Relaxed structures: TaNi3

In TaNi3, every Ni atom was replaced by Co, Pd or Au. Each began in the structure of TaNi3, and the atoms and the lattice relaxed within its symmetry.

TaNi3 (Pmmn), relaxed in LDA (VASP):
{"group": "Pmmn", "origin": 2, "cell": {"a": 4.159, "b": 5.002, "c": 4.458}, "sites": [["Ni", "2b", 0.25, 0.75, 0.1822], ["Ni", "4e", 0.25, 0.0007, 0.6586], ["Ta", "2a", 0.25, 0.25, 0.1517]]}

TaNi3 (Pmmn), relaxed in MS1 (VASP):
{"group": "Pmmn", "origin": 2, "cell": {"a": 4.191, "b": 5.043, "c": 4.483}, "sites": [["Ni", "2b", 0.25, 0.75, 0.1806], ["Ni", "4e", 0.25, 0.0009, 0.6589], ["Ta", "2a", 0.25, 0.25, 0.152]]}

TaNi3 (Pmmn), relaxed in r2SCAN+rVV10 (our DFT code):
{"group": "Pmmn", "origin": 2, "cell": {"a": 4.192, "b": 5.045, "c": 4.493}, "sites": [["Ni", "2b", 0.25, 0.75, 0.182], ["Ni", "4e", 0.25, 0.0007, 0.6582], ["Ta", "2a", 0.25, 0.25, 0.1507]]}

TaNi3 (Pmmn), relaxed in HISS (our DFT code):
{"group": "Pmmn", "origin": 2, "cell": {"a": 4.213, "b": 5.0, "c": 4.477}, "sites": [["Ni", "2b", 0.25, 0.75, 0.1747], ["Ni", "4e", 0.25, 0.5006, 0.6581], ["Ta", "2a", 0.25, 0.25, 0.1503]]}

TaNi3 (Pmmn), relaxed in HSE06 (our DFT code):
{"group": "Pmmn", "origin": 2, "cell": {"a": 4.224, "b": 5.029, "c": 4.5}, "sites": [["Ni", "2b", 0.25, 0.75, 0.1757], ["Ni", "4e", 0.25, 0.5003, 0.658], ["Ta", "2a", 0.25, 0.25, 0.15]]}

TaCo3 (Pmmn), spin-polarized, relaxed in r2SCAN (our DFT code):
{"group": "Pmmn", "origin": 2, "cell": {"a": 4.2, "b": 4.979, "c": 4.678}, "sites": [["Co", "2b", 0.25, 0.75, 0.1887], ["Co", "4e", 0.25, 0.5077, 0.6436], ["Ta", "2a", 0.25, 0.25, 0.1221]]}

TaCo3 (Pmmn), spin-polarized, relaxed in PBEsol (our DFT code):
{"group": "Pmmn", "origin": 2, "cell": {"a": 4.072, "b": 5.095, "c": 4.507}, "sites": [["Co", "2b", 0.25, 0.75, 0.1945], ["Co", "4e", 0.25, 0.0043, 0.6559], ["Ta", "2a", 0.25, 0.25, 0.1505]]}

TaCo3 (Pmmn), spin-polarized, relaxed in r2SCAN+rVV10 (our DFT code):
{"group": "Pmmn", "origin": 2, "cell": {"a": 4.185, "b": 4.969, "c": 4.656}, "sites": [["Co", "2b", 0.25, 0.75, 0.1887], ["Co", "4e", 0.25, 0.5072, 0.6438], ["Ta", "2a", 0.25, 0.25, 0.1233]]}

TaCo3 (Pmmn), spin-polarized, relaxed in HISS (our DFT code):
{"group": "Pmmn", "origin": 2, "cell": {"a": 4.314, "b": 5.008, "c": 4.906}, "sites": [["Co", "2b", 0.25, 0.75, 0.1785], ["Co", "4e", 0.25, 0.507, 0.6429], ["Ta", "2a", 0.25, 0.25, 0.1148]]}

TaCo3 (Pmmn), spin-polarized, relaxed in HSE06 (our DFT code):
{"group": "Pmmn", "origin": 2, "cell": {"a": 4.289, "b": 4.98, "c": 4.835}, "sites": [["Co", "2b", 0.25, 0.75, 0.182], ["Co", "4e", 0.25, 0.5088, 0.6417], ["Ta", "2a", 0.25, 0.25, 0.1143]]}

TaPd3 (Pmmn), relaxed in PBEsol (our DFT code):
{"group": "Pmmn", "origin": 2, "cell": {"a": 4.531, "b": 5.463, "c": 4.833}, "sites": [["Pd", "2b", 0.25, 0.75, 0.1593], ["Pd", "4e", 0.25, 0.0002, 0.6641], ["Ta", "2a", 0.25, 0.25, 0.1573]]}

TaPd3 (Pmmn), relaxed in LDA (VASP):
{"group": "Pmmn", "origin": 2, "cell": {"a": 4.502, "b": 5.428, "c": 4.802}, "sites": [["Pd", "2b", 0.25, 0.75, 0.1599], ["Pd", "4e", 0.25, 0.0002, 0.664], ["Ta", "2a", 0.25, 0.25, 0.1576]]}

TaPd3 (Pmmn), relaxed in MS1 (VASP):
{"group": "Pmmn", "origin": 2, "cell": {"a": 4.535, "b": 5.466, "c": 4.838}, "sites": [["Pd", "2b", 0.25, 0.75, 0.1584], ["Pd", "4e", 0.25, 0.0004, 0.6641], ["Ta", "2a", 0.25, 0.25, 0.1563]]}

TaPd3 (Pmmn), relaxed in r2SCAN+rVV10 (our DFT code):
{"group": "Pmmn", "origin": 2, "cell": {"a": 4.545, "b": 5.471, "c": 4.842}, "sites": [["Pd", "2b", 0.25, 0.75, 0.1584], ["Pd", "4e", 0.25, 0.0001, 0.6638], ["Ta", "2a", 0.25, 0.25, 0.1565]]}

TaPd3 (Pmmn), relaxed in HISS (our DFT code):
{"group": "Pmmn", "origin": 2, "cell": {"a": 4.559, "b": 5.454, "c": 4.845}, "sites": [["Pd", "2b", 0.25, 0.75, 0.1558], ["Pd", "4e", 0.25, 0.5001, 0.6634], ["Ta", "2a", 0.25, 0.25, 0.1551]]}

TaPd3 (Pmmn), relaxed in HSE06 (our DFT code):
{"group": "Pmmn", "origin": 2, "cell": {"a": 4.564, "b": 5.469, "c": 4.856}, "sites": [["Pd", "2b", 0.25, 0.75, 0.1562], ["Pd", "4e", 0.25, 0.5, 0.6635], ["Ta", "2a", 0.25, 0.25, 0.1553]]}

TaAu3 (Pmmn), relaxed in r2SCAN (our DFT code):
{"group": "Pmmn", "origin": 2, "cell": {"a": 4.716, "b": 6.092, "c": 4.802}, "sites": [["Au", "2b", 0.25, 0.75, 0.1525], ["Au", "4e", 0.25, 0.0018, 0.6699], ["Ta", "2a", 0.25, 0.25, 0.1759]]}

TaAu3 (Pmmn), relaxed in r2SCAN+rVV10 (our DFT code):
{"group": "Pmmn", "origin": 2, "cell": {"a": 4.698, "b": 6.053, "c": 4.787}, "sites": [["Au", "2b", 0.25, 0.75, 0.1541], ["Au", "4e", 0.25, 0.0013, 0.6702], ["Ta", "2a", 0.25, 0.25, 0.1754]]}

TaAu3 (Pmmn), relaxed in HISS (our DFT code):
{"group": "Pmmn", "origin": 2, "cell": {"a": 4.706, "b": 6.07, "c": 4.773}, "sites": [["Au", "2b", 0.25, 0.75, 0.157], ["Au", "4e", 0.25, 0.0013, 0.6717], ["Ta", "2a", 0.25, 0.25, 0.1772]]}

TaAu3 (Pmmn), relaxed in HSE06 (our DFT code):
{"group": "Pmmn", "origin": 2, "cell": {"a": 4.713, "b": 6.095, "c": 4.783}, "sites": [["Au", "2b", 0.25, 0.75, 0.156], ["Au", "4e", 0.25, 0.0013, 0.6715], ["Ta", "2a", 0.25, 0.25, 0.1773]]}

TaPd3 (Pmmn), held on the lattice of TaNi3, relaxed in r2SCAN (our DFT code):
{"group": "Pmmn", "origin": 2, "cell": {"a": 4.206, "b": 5.06, "c": 4.507}, "sites": [["Pd", "2b", 0.25, 0.75, 0.1624], ["Pd", "4e", 0.25, 0.0002, 0.6618], ["Ta", "2a", 0.25, 0.25, 0.1582]]}

TaPd3 (Pmmn), held on the lattice of TaNi3, relaxed in PBEsol (our DFT code):
{"group": "Pmmn", "origin": 2, "cell": {"a": 4.192, "b": 5.048, "c": 4.494}, "sites": [["Pd", "2b", 0.25, 0.75, 0.163], ["Pd", "4e", 0.25, 0.0003, 0.6621], ["Ta", "2a", 0.25, 0.25, 0.1586]]}

TaPd3 (Pmmn), held on the lattice of TaNi3, relaxed in r2SCAN+rVV10 (our DFT code):
{"group": "Pmmn", "origin": 2, "cell": {"a": 4.192, "b": 5.045, "c": 4.493}, "sites": [["Pd", "2b", 0.25, 0.75, 0.1625], ["Pd", "4e", 0.25, 0.0002, 0.6618], ["Ta", "2a", 0.25, 0.25, 0.1583]]}

TaPd3 (Pmmn), held on the lattice of TaNi3, relaxed in HISS (our DFT code):
{"group": "Pmmn", "origin": 2, "cell": {"a": 4.212, "b": 5.0, "c": 4.478}, "sites": [["Pd", "2b", 0.25, 0.75, 0.1609], ["Pd", "4e", 0.25, 0.0002, 0.6608], ["Ta", "2a", 0.25, 0.25, 0.157]]}

TaPd3 (Pmmn), held on the lattice of TaNi3, relaxed in HSE06 (our DFT code):
{"group": "Pmmn", "origin": 2, "cell": {"a": 4.224, "b": 5.028, "c": 4.5}, "sites": [["Pd", "2b", 0.25, 0.75, 0.1611], ["Pd", "4e", 0.25, 0.0002, 0.6609], ["Ta", "2a", 0.25, 0.25, 0.1571]]}
